Crystal record: La2Pd2Pt2Ga3Al3 (P-3m1)

This crystal was modelled from La2Pd4Ga3Al3 (P6/mmm; itself made from LaPd2Al3 by substitution) by replacing 50% of the Pd by Pt in an ordered pattern.

Structure relaxed by PBEsol in the program VASP. Relaxed separately: the machine-learned potential PET-MAD-S 1.6.

Computing times, on virtual CPUs of a shared server
Method | k-points | One run
PBEsol (VASP) | 7×7×4 | 3.2 min on 2 CPUs
revTPSS (VASP) | 7×7×4 | 5.6 min on 4 CPUs
PET-MAD-S 1.6 | n/a | under 1 s on 1 CPU
One run is the wall time to compute the 12-atom cell from scratch, at fixed geometry with those k-points, plus any analysis of its bands, orbitals and charges, which differs between methods.

The density of states is a broadened average over interpolated bands, and can be 20% or more from the value at the Fermi level itself.

The crystal is trigonal (P-3m1). Its primitive cell in extended XYZ format, in Å:
12
Lattice="2.7239 0 4.7179 -5.4477 0 0 0 -8.449 0" pbc="T T T"
Al 1.362 -4.224 2.359
Al -1.362 -4.224 2.359
Al -2.724 -4.224 0
Ga 1.362 0 2.359
Ga -1.362 0 2.359
Ga -2.724 0 0
Pt 0 -6.241 3.145
Pt -2.724 -2.208 1.573
Pd -2.724 -6.26 1.573
Pd 0 -2.189 3.145
La 0 -6.477 0
La 0 -1.972 0

At 0 K, PET-MAD-S 1.6 finds no imaginary vibration in a supercell of 48 atoms. Its PBEsol energy of mixing from La2Pd4Ga3Al3 and La2Pt4Ga3Al3 in the P6/mmm structure is −5 meV/atom.

Method | Formation energy (eV/atom) | Volume per atom (Å³) | Bulk modulus (GPa) | Density of states within 0.4 eV of E_F (states/eV per atom)
PBEsol | −0.878 | 18.10 | n/a | 0.42
PET-MAD-S 1.6 | −0.934 | 18.43 | 103 | n/a

It has no band gap in PBEsol.